Relaxed structures: SrCaBi6

One point defect at a time was put into SrCaBi6: Ca vacancy; Bi-on-Ca antisite. The perfect cell has 32 atoms. Its lattice was held, and the atoms relaxed.

SrCaBi6 (P4/mmm), relaxed in r2SCAN:
{"group": "P4/mmm", "cell": {"a": 4.923, "c": 10.407}, "sites": [["Bi", "1c", 0.5, 0.5, 0], ["Bi", "1d", 0.5, 0.5, 0.5], ["Bi", "4i", 0, 0.5, 0.2556], ["Ca", "1b", 0, 0, 0.5], ["Sr", "1a", 0, 0, 0]]}

SrCaBi6 (P4/mmm), relaxed in PBEsol:
{"group": "P4/mmm", "cell": {"a": 4.875, "c": 10.219}, "sites": [["Bi", "1c", 0.5, 0.5, 0], ["Bi", "1d", 0.5, 0.5, 0.5], ["Bi", "4i", 0, 0.5, 0.2549], ["Ca", "1b", 0, 0, 0.5], ["Sr", "1a", 0, 0, 0]]}

SrCaBi6 (P4/mmm), relaxed in r2SCAN+SOC:
{"group": "P4/mmm", "cell": {"a": 4.98, "c": 10.313}, "sites": [["Bi", "1c", 0.5, 0.5, 0], ["Bi", "1d", 0.5, 0.5, 0.5], ["Bi", "4i", 0, 0.5, 0.2566], ["Ca", "1b", 0, 0, 0.5], ["Sr", "1a", 0, 0, 0]]}

A neutral Ca vacancy in SrCaBi6 (P4/mmm), 32-atom cell, relaxed in r2SCAN:
{"group": "I4/mmm", "cell": {"a": 9.846, "c": 20.814}, "sites": [["Bi", "8f", 0.25, 0.25, 0.25], ["Bi", "8h", 0.2389, 0.2389, 0], ["Bi", "16n", 0, 0.2468, 0.3757], ["Bi", "16n", 0, 0.2475, 0.1172], ["Ca", "2b", 0, 0, 0.5], ["Ca", "4c", 0, 0.5, 0], ["Sr", "4d", 0, 0.5, 0.25], ["Sr", "4e", 0, 0, 0.2446]]}

A neutral Ca vacancy in SrCaBi6 (P4/mmm), 32-atom cell, relaxed in PBEsol:
{"group": "I4/mmm", "cell": {"a": 9.751, "c": 20.439}, "sites": [["Bi", "8f", 0.25, 0.25, 0.25], ["Bi", "8h", 0.2417, 0.2417, 0], ["Bi", "16n", 0, 0.2466, 0.1199], ["Bi", "16n", 0, 0.2492, 0.3772], ["Ca", "2b", 0, 0, 0.5], ["Ca", "4c", 0, 0.5, 0], ["Sr", "4d", 0, 0.5, 0.25], ["Sr", "4e", 0, 0, 0.249]]}

A neutral Ca vacancy in SrCaBi6 (P4/mmm), 32-atom cell, relaxed in r2SCAN+SOC:
{"group": "I4/mmm", "cell": {"a": 9.96, "c": 20.625}, "sites": [["Bi", "8f", 0.25, 0.25, 0.25], ["Bi", "8h", 0.2413, 0.2413, 0], ["Bi", "16n", 0, 0.2468, 0.118], ["Bi", "16n", 0, 0.2487, 0.3777], ["Ca", "2b", 0, 0, 0.5], ["Ca", "4c", 0, 0.5, 0], ["Sr", "4d", 0, 0.5, 0.25], ["Sr", "4e", 0, 0, 0.2479]]}

A neutral Bi-on-Ca antisite in SrCaBi6 (P4/mmm), 32-atom cell, relaxed in r2SCAN:
{"group": "I4/mmm", "cell": {"a": 9.846, "c": 20.814}, "sites": [["Bi", "2a", 0, 0, 0], ["Bi", "8f", 0.25, 0.25, 0.25], ["Bi", "8h", 0.2468, 0.2468, 0], ["Bi", "16n", 0, 0.2445, 0.1272], ["Bi", "16n", 0, 0.256, 0.3818], ["Ca", "2b", 0, 0, 0.5], ["Ca", "4c", 0, 0.5, 0], ["Sr", "4d", 0, 0.5, 0.25], ["Sr", "4e", 0, 0, 0.2601]]}

A neutral Bi-on-Ca antisite in SrCaBi6 (P4/mmm), 32-atom cell, relaxed in PBEsol:
{"group": "I4/mmm", "cell": {"a": 9.751, "c": 20.439}, "sites": [["Bi", "2a", 0, 0, 0], ["Bi", "8f", 0.25, 0.25, 0.25], ["Bi", "8h", 0.2459, 0.2459, 0], ["Bi", "16n", 0, 0.2482, 0.1245], ["Bi", "16n", 0, 0.2529, 0.3787], ["Ca", "2b", 0, 0, 0.5], ["Ca", "4c", 0, 0.5, 0], ["Sr", "4d", 0, 0.5, 0.25], ["Sr", "4e", 0, 0, 0.2542]]}

A neutral Bi-on-Ca antisite in SrCaBi6 (P4/mmm), 32-atom cell, relaxed in r2SCAN+SOC:
{"group": "I4/mmm", "cell": {"a": 9.96, "c": 20.625}, "sites": [["Bi", "2a", 0, 0, 0], ["Bi", "8f", 0.25, 0.25, 0.25], ["Bi", "8h", 0.2481, 0.2481, 0.5], ["Bi", "16n", 0, 0.2476, 0.1243], ["Bi", "16n", 0, 0.2526, 0.3803], ["Ca", "2b", 0, 0, 0.5], ["Ca", "4c", 0, 0.5, 0], ["Sr", "4d", 0, 0.5, 0.25], ["Sr", "4e", 0, 0, 0.2551]]}
